Relaxed structures: WMoTe4

The amount of Br in WMoTe4 was varied, by putting it in place of one Te atom (next to 3 W) in cells of 24 and 6 atoms. In each cell the atoms and the lattice relaxed.

Br substituting for Te (next to 3 W) in WMoTe4 (P-6m2), 6.25% Br, relaxed in rev-vdW-DF2 (VASP):
{"group": "P3m1", "cell": {"a": 7.022, "c": 14.166}, "sites": [["Br", "1a", 0, 0, 0.8581], ["Mo", "1a", 0, 0, 0.5005], ["Mo", "3d", 0.0016, 0.5008, 0.5014], ["Te", "1a", 0, 0, 0.148], ["Te", "1b", "1/3", "2/3", 0.3714], ["Te", "1b", "1/3", "2/3", 0.6309], ["Te", "3d", 0.3331, 0.1665, 0.6296], ["Te", "3d", 0.3349, 0.1674, 0.3727], ["Te", "3d", 0.5031, 0.0063, 0.8737], ["Te", "3d", 0.5051, 0.0101, 0.1216], ["W", "1b", "1/3", "2/3", 0.9986], ["W", "3d", 0.2842, 0.1421, 0.9985]]}

Br substituting for Te (next to 3 W) in WMoTe4 (P-6m2), 25% Br, relaxed in rev-vdW-DF2 (VASP):
6
Lattice="3.46 0 0 -1.73 2.9965 0 0 0 14.302" pbc="T T T"
W 0 0 0.018
Te 0 1.998 1.839
Te 0 0 5.31
Mo 0 1.998 7.153
Te 0 0 9
Br 0 1.998 12.435
